Relaxed structures: K2PbSnAs2

Films of K2PbSnAs2 with (11-20) faces were cut to different thicknesses. Each has the bulk's composition, and bare surfaces. The in-plane lattice was held at the bulk's, and all atoms relaxed.

K2PbSnAs2 (P3m1), relaxed in BLYP (our DFT code):
{"group": "P3m1", "cell": {"a": 4.396, "c": 12.915}, "sites": [["As", "1b", "1/3", "2/3", 0.6751], ["As", "1c", "2/3", "1/3", 0.1709], ["K", "1b", "1/3", "2/3", 0.0025], ["K", "1c", "2/3", "1/3", 0.5048], ["Pb", "1a", 0, 0, 0.2786], ["Sn", "1a", 0, 0, 0.7767]]}

The (11-20) surface of K2PbSnAs2 (P3m1), 4.2 Å film, relaxed in HSE06 (our DFT code):
12
Lattice="12.8288 0 0 0 7.2757 0 0 0 15.0907" pbc="T T F"
K 6.639 1.502 5.886
Pb 9.231 5.991 6.378
As 10.19 1.295 6.494
K 12.526 3.579 6.51
As 4.582 3.809 6.888
Sn 2.904 5.651 7.465
Sn 2.904 2.013 7.626
As 4.582 0.171 8.203
As 10.19 4.933 8.596
K 12.526 7.217 8.58
Pb 9.231 2.353 8.712
K 6.639 5.14 9.205

The (11-20) surface of K2PbSnAs2 (P3m1), 4.2 Å film, relaxed in PBEsol (GPAW):
12
Lattice="12.5721 0 0 0 7.2283 0 0 0 15.0907" pbc="T T F"
K 6.516 1.47 5.871
Pb 8.963 5.947 6.421
As 10.005 1.262 6.495
K 12.268 3.576 6.512
As 4.547 3.801 6.875
Sn 2.85 5.629 7.47
Sn 2.85 2.015 7.621
As 4.547 0.187 8.216
As 10.005 4.876 8.596
K 12.268 7.19 8.578
Pb 8.963 2.333 8.67
K 6.516 5.085 9.22

The (11-20) surface of K2PbSnAs2 (P3m1), 4.2 Å film, relaxed in r2SCAN (our DFT code):
12
Lattice="12.6668 0 0 0 7.2998 0 0 0 15.0907" pbc="T T F"
K 6.567 1.498 5.849
Pb 9.071 6.019 6.397
As 10.066 1.29 6.494
K 12.364 3.612 6.487
As 4.555 3.816 6.905
Sn 2.869 5.665 7.461
Sn 2.869 2.015 7.63
As 4.555 0.166 8.186
As 10.066 4.94 8.597
K 12.364 7.262 8.604
Pb 9.071 2.369 8.693
K 6.567 5.148 9.241

The (11-20) surface of K2PbSnAs2 (P3m1), 4.2 Å film, relaxed in BLYP (our DFT code):
12
Lattice="12.9014 0 0 0 7.6152 0 0 0 15.0907" pbc="T T F"
K 6.692 1.623 5.912
Pb 9.339 6.335 6.31
As 10.263 1.378 6.492
K 12.586 3.735 6.49
As 4.583 3.919 6.978
Sn 2.87 5.856 7.432
Sn 2.87 2.048 7.658
As 4.583 0.111 8.112
As 10.263 5.185 8.599
K 12.586 7.543 8.601
Pb 9.339 2.528 8.781
K 6.692 5.43 9.179

The (11-20) surface of K2PbSnAs2 (P3m1), 6.3 Å film, relaxed in HSE06 (our DFT code):
18
Lattice="12.8288 0 0 0 7.2757 0 0 0 17.1814" pbc="T T F"
K 6.42 1.313 5.921
K 0.068 3.52 6.001
As 9.986 1.16 6.273
As 3.583 3.695 6.383
Pb 9.314 5.919 6.916
Sn 2.861 6.164 7.071
As 4.843 0.105 8.591
K 12.606 0.278 8.591
Sn 3.495 2.411 8.591
Pb 9.621 2.48 8.591
K 6.245 4.631 8.591
As 11.283 4.761 8.591
Sn 2.861 6.164 10.111
Pb 9.314 5.919 10.266
As 3.583 3.695 10.798
As 9.986 1.16 10.909
K 0.068 3.52 11.181
K 6.42 1.313 11.26

The (11-20) surface of K2PbSnAs2 (P3m1), 6.3 Å film, relaxed in PBEsol (GPAW):
18
Lattice="12.5721 0 0 0 7.2283 0 0 0 17.1814" pbc="T T F"
K 6.298 1.313 5.959
K 0.045 3.494 6.006
As 9.783 1.186 6.282
As 3.494 3.644 6.38
Pb 9.112 5.895 6.956
Sn 2.812 6.111 7.067
As 4.806 0.063 8.591
K 12.38 0.336 8.591
Sn 3.341 2.329 8.591
Pb 9.462 2.511 8.591
K 6.099 4.527 8.591
As 11.13 4.773 8.591
Sn 2.812 6.111 10.115
Pb 9.112 5.895 10.225
As 3.494 3.644 10.801
As 9.783 1.186 10.9
K 6.298 1.313 11.222
K 0.045 3.494 11.175

The (11-20) surface of K2PbSnAs2 (P3m1), 6.3 Å film, relaxed in r2SCAN (our DFT code):
18
Lattice="12.6668 0 0 0 7.2998 0 0 0 17.1814" pbc="T T F"
K 6.339 1.306 5.923
K 0.048 3.553 5.999
As 9.888 1.195 6.273
As 3.553 3.676 6.384
Pb 9.175 5.98 6.908
Sn 2.828 6.144 7.058
As 4.798 0.066 8.591
K 12.466 0.319 8.591
Sn 3.416 2.374 8.591
Pb 9.483 2.517 8.591
K 6.178 4.6 8.591
As 11.134 4.818 8.591
Sn 2.828 6.144 10.123
Pb 9.175 5.98 10.273
As 3.553 3.676 10.798
As 9.888 1.195 10.908
K 0.048 3.553 11.182
K 6.339 1.306 11.259

The (11-20) surface of K2PbSnAs2 (P3m1), 6.3 Å film, relaxed in BLYP (our DFT code):
18
Lattice="12.9014 0 0 0 7.6152 0 0 0 17.1814" pbc="T T F"
K 6.46 1.415 5.898
K 0.033 3.649 5.989
As 10.109 1.239 6.204
As 3.634 3.854 6.324
Pb 9.364 6.28 6.808
Sn 2.905 6.379 6.984
As 4.877 0.079 8.591
K 12.675 0.234 8.591
Sn 3.44 2.482 8.591
Pb 9.63 2.619 8.591
K 6.271 4.86 8.591
As 11.292 5.016 8.591
Sn 2.905 6.379 10.197
Pb 9.364 6.28 10.373
As 3.634 3.854 10.857
As 10.109 1.239 10.978
K 0.033 3.649 11.192
K 6.46 1.415 11.283

The (11-20) surface of K2PbSnAs2 (P3m1), 8.4 Å film, relaxed in HSE06 (our DFT code):
24
Lattice="12.8288 0 0 0 7.2757 0 0 0 19.272" pbc="T T F"
K 6.43 1.542 5.946
Pb 9.798 5.988 5.994
As 10.03 1.324 6.24
K 0.021 3.429 6.158
As 3.539 3.634 6.694
Sn 2.612 5.978 7.546
K 6.516 4.716 8.211
As 4.846 0.07 8.425
As 10.491 4.838 8.411
K 12.412 0.217 8.477
Pb 9.164 2.358 8.645
Sn 3.454 2.284 8.921
Sn 3.454 5.922 10.351
Pb 9.164 5.996 10.627
As 4.846 3.708 10.847
K 12.412 3.855 10.795
As 10.491 1.2 10.861
K 6.516 1.078 11.061
Sn 2.612 2.34 11.726
As 3.539 7.272 12.578
As 10.03 4.962 13.032
K 0.021 7.067 13.114
Pb 9.798 2.35 13.278
K 6.43 5.18 13.326

The (11-20) surface of K2PbSnAs2 (P3m1), 8.4 Å film, relaxed in PBEsol (GPAW):
24
Lattice="12.5721 0 0 0 7.2283 0 0 0 19.272" pbc="T T F"
K 6.311 1.517 5.97
Pb 9.57 5.936 6.001
K 0.002 3.433 6.184
As 9.826 1.322 6.251
As 3.474 3.609 6.688
Sn 2.568 5.961 7.53
K 6.406 4.683 8.176
As 10.277 4.797 8.409
As 4.806 0.075 8.456
K 12.158 0.216 8.481
Pb 8.958 2.323 8.657
Sn 3.373 2.269 8.925
Sn 3.373 5.883 10.347
Pb 8.958 5.937 10.615
As 4.806 3.69 10.816
K 12.158 3.83 10.791
As 10.277 1.183 10.863
K 6.406 1.069 11.096
Sn 2.568 2.347 11.742
As 3.474 7.223 12.584
As 9.826 4.937 13.021
K 0.002 7.048 13.088
Pb 9.57 2.322 13.271
K 6.311 5.131 13.302

The (11-20) surface of K2PbSnAs2 (P3m1), 8.4 Å film, relaxed in r2SCAN (our DFT code):
24
Lattice="12.6668 0 0 0 7.2998 0 0 0 19.272" pbc="T T F"
K 6.34 1.545 5.935
Pb 9.615 6.007 6.001
As 9.906 1.32 6.233
K 12.661 3.47 6.16
As 3.514 3.634 6.691
Sn 2.587 5.984 7.52
K 6.465 4.736 8.191
As 4.812 0.067 8.439
As 10.366 4.859 8.41
K 12.269 0.229 8.468
Pb 9.043 2.365 8.639
Sn 3.403 2.283 8.922
Sn 3.403 5.933 10.35
Pb 9.043 6.015 10.633
As 4.812 3.717 10.833
K 12.269 3.879 10.804
As 10.366 1.21 10.862
K 6.465 1.086 11.081
Sn 2.587 2.334 11.752
As 3.514 7.284 12.581
As 9.906 4.97 13.039
K 12.661 7.12 13.112
Pb 9.615 2.357 13.271
K 6.34 5.195 13.337

The (11-20) surface of K2PbSnAs2 (P3m1), 8.4 Å film, relaxed in BLYP (our DFT code):
24
Lattice="12.9014 0 0 0 7.6152 0 0 0 19.272" pbc="T T F"
K 6.442 1.59 5.871
Pb 9.848 6.321 5.877
K 12.867 3.6 6.039
As 10.145 1.386 6.108
As 3.565 3.793 6.605
Sn 2.642 6.222 7.435
K 6.548 4.96 8.168
As 4.889 0.066 8.4
K 12.474 0.188 8.449
As 10.569 5.091 8.356
Pb 9.25 2.496 8.569
Sn 3.428 2.362 8.892
Sn 3.428 6.17 10.38
Pb 9.25 6.304 10.703
K 12.474 3.996 10.824
As 10.569 1.283 10.916
As 4.889 3.874 10.872
K 6.548 1.153 11.104
Sn 2.642 2.414 11.837
As 3.565 7.601 12.667
As 10.145 5.194 13.164
K 12.867 7.408 13.233
Pb 9.848 2.513 13.395
K 6.442 5.398 13.401

The (11-20) surface of K2PbSnAs2 (P3m1), 10.5 Å film, relaxed in HSE06 (our DFT code):
30
Lattice="12.8288 0 0 0 7.2757 0 0 0 21.3627" pbc="T T F"
K 6.586 1.44 6.038
Pb 9.912 5.961 6.038
As 10.059 1.304 6.215
K 12.704 3.379 6.238
As 4.187 3.639 6.524
Sn 2.731 5.577 7.3
K 12.619 0.102 8.424
As 4.307 0.114 8.522
K 6.474 4.891 8.535
As 10.476 4.856 8.491
Sn 2.821 2.427 8.554
Pb 9.195 2.365 8.608
As 10.716 1.283 10.681
K 6.386 1.361 10.681
As 4.049 3.664 10.681
K 0.013 3.804 10.681
Sn 2.931 6.196 10.681
Pb 9.296 6.163 10.681
As 4.307 0.114 12.841
Sn 2.821 2.427 12.809
Pb 9.195 2.365 12.754
K 6.474 4.891 12.828
K 12.619 0.102 12.939
As 10.476 4.856 12.872
Sn 2.731 5.577 14.062
As 4.187 3.639 14.839
As 10.059 1.304 15.148
K 12.704 3.379 15.125
K 6.586 1.44 15.324
Pb 9.912 5.961 15.325

The (11-20) surface of K2PbSnAs2 (P3m1), 10.5 Å film, relaxed in PBEsol (GPAW):
30
Lattice="12.5721 0 0 0 7.2283 0 0 0 21.3627" pbc="T T F"
K 6.451 1.391 6.073
Pb 9.646 5.897 6.064
As 9.871 1.296 6.226
K 12.453 3.386 6.258
As 4.107 3.609 6.541
Sn 2.642 5.512 7.41
K 12.35 0.113 8.407
As 4.263 0.128 8.521
As 10.288 4.817 8.503
K 6.37 4.863 8.538
Pb 9.006 2.342 8.613
Sn 2.744 2.41 8.57
As 10.535 1.285 10.681
K 6.275 1.368 10.681
As 3.974 3.658 10.681
K 0.042 3.81 10.681
Pb 9.113 6.123 10.681
Sn 2.856 6.196 10.681
Pb 9.006 2.342 12.75
As 4.263 0.128 12.842
Sn 2.744 2.41 12.793
K 6.37 4.863 12.825
As 10.288 4.817 12.86
K 12.35 0.113 12.956
Sn 2.642 5.512 13.953
As 4.107 3.609 14.822
As 9.871 1.296 15.137
K 12.453 3.386 15.104
K 6.451 1.391 15.29
Pb 9.646 5.897 15.298

The (11-20) surface of K2PbSnAs2 (P3m1), 10.5 Å film, relaxed in r2SCAN (our DFT code):
30
Lattice="12.6668 0 0 0 7.2998 0 0 0 21.3627" pbc="T T F"
K 6.472 1.405 6.026
Pb 9.732 5.962 6.032
As 9.943 1.289 6.205
K 12.541 3.411 6.205
As 4.148 3.67 6.52
Sn 2.674 5.605 7.284
K 12.451 0.111 8.4
As 4.267 0.116 8.513
K 6.431 4.922 8.518
As 10.357 4.865 8.483
Pb 9.07 2.368 8.59
Sn 2.791 2.454 8.554
As 10.585 1.282 10.681
K 6.322 1.361 10.681
As 4.041 3.691 10.681
K 0.02 3.823 10.681
Sn 2.893 6.213 10.681
Pb 9.173 6.173 10.681
As 4.267 0.116 12.85
Pb 9.07 2.368 12.773
Sn 2.791 2.454 12.808
K 6.431 4.922 12.845
As 10.357 4.865 12.88
K 12.451 0.111 12.962
Sn 2.674 5.605 14.078
As 4.148 3.67 14.843
As 9.943 1.289 15.158
K 12.541 3.411 15.158
K 6.472 1.405 15.337
Pb 9.732 5.962 15.331

The (11-20) surface of K2PbSnAs2 (P3m1), 10.5 Å film, relaxed in BLYP (our DFT code):
30
Lattice="12.9014 0 0 0 7.6152 0 0 0 21.3627" pbc="T T F"
K 6.581 1.487 5.899
Pb 9.898 6.283 5.892
As 10.125 1.356 6.06
K 12.698 3.57 6.051
As 4.273 3.831 6.37
Sn 2.771 5.864 7.009
K 12.695 0.095 8.288
As 4.344 0.08 8.399
Sn 2.84 2.529 8.413
As 10.591 5.09 8.389
Pb 9.284 2.495 8.534
K 6.497 5.122 8.462
As 10.847 1.329 10.681
K 6.352 1.412 10.681
As 4.031 3.811 10.681
K 12.894 3.948 10.681
Sn 2.943 6.445 10.681
Pb 9.403 6.45 10.681
Pb 9.284 2.495 12.828
Sn 2.84 2.529 12.949
K 6.497 5.122 12.901
As 4.344 0.08 12.963
As 10.591 5.09 12.974
K 12.695 0.095 13.075
Sn 2.771 5.864 14.353
As 4.273 3.831 14.992
As 10.125 1.356 15.303
K 12.698 3.57 15.312
K 6.581 1.487 15.464
Pb 9.898 6.283 15.471
